Relaxed structures: Pb2SSe

In Pb2SSe, every Pb atom was replaced by Cd, Sn or Hg. Each began in the structure of Pb2SSe, and the atoms and the lattice relaxed within its symmetry.

Hg2SSe (R-3m), unstable to distortion according to a learned potential, relaxed in PBEsol (VASP):
{"group": "R-3m", "cell": {"a": 3.937, "c": 19.345}, "sites": [["Hg", "6c", 0, 0, 0.2467], ["S", "3b", 0, 0, 0.5], ["Se", "3a", 0, 0, 0]]}

Hg2SSe (R-3m), held on the lattice of Pb2SSe, relaxed in PBEsol (VASP):
{"group": "R-3m", "cell": {"a": 4.244, "c": 20.784}, "sites": [["Hg", "6c", 0, 0, 0.2531], ["S", "3a", 0, 0, 0], ["Se", "3b", 0, 0, 0.5]]}
